Relaxed structures: LuH2

One point defect at a time was put into LuH2: H vacancy; Lu vacancy. The perfect cell has 24 atoms. Its lattice was held, and the atoms relaxed.

A neutral H vacancy in LuH2 (Fm-3m), 24-atom cell, relaxed in PBE (GPAW):
{"group": "F-43m", "cell": {"a": 10.034}, "sites": [["H", "4b", 0, 0, 0.5], ["H", "4c", 0.25, 0.25, 0.25], ["H", "4d", 0.25, 0.25, 0.75], ["H", "24f", 0, 0, 0.2524], ["H", "24g", 0.0004, 0.25, 0.25], ["Lu", "16e", 0.1246, 0.1246, 0.1246], ["Lu", "16e", 0.1252, 0.1252, 0.6252]]}

A neutral Lu vacancy in LuH2 (Fm-3m), 24-atom cell, relaxed in PBE (GPAW):
{"group": "Fm-3m", "cell": {"a": 10.034}, "sites": [["H", "32f", 0.1226, 0.1226, 0.3774], ["H", "32f", 0.1345, 0.1345, 0.1345], ["Lu", "4b", 0, 0, 0.5], ["Lu", "24d", 0, 0.25, 0.25]]}
